Relaxed structures: Mg4S2SeTe

The S and Se atoms of Mg4S2SeTe were arranged in different patterns on the sites that they share. All patterns used one cell of 16 atoms with 6 of these sites, and the atoms and the lattice relaxed.

Mg4S2SeTe (P2/m), relaxed in PBEsol (VASP):
{"group": "P2/m", "cell": {"a": 6.658, "b": 3.847, "c": 6.667, "beta": 109.4}, "sites": [["Mg", "2m", 0.2644, 0, 0.2718], ["Mg", "2n", 0.2521, 0.5, 0.7347], ["S", "1c", 0, 0, 0.5], ["S", "1h", 0.5, 0.5, 0.5], ["Se", "1d", 0.5, 0, 0], ["Te", "1b", 0, 0.5, 0]]}

Mg4S2SeTe (Imma), Imma order with 46% unlike pairs, relaxed in PBEsol (VASP):
{"group": "Imma", "cell": {"a": 7.695, "b": 7.698, "c": 10.874}, "sites": [["Mg", "8h", 0, 0.0181, 0.2464], ["Mg", "8i", 0.2436, 0.25, 0.0087], ["S", "4a", 0, 0, 0], ["S", "4c", 0.25, 0.25, 0.25], ["Se", "4b", 0, 0, 0.5], ["Te", "4d", 0.25, 0.25, 0.75]]}
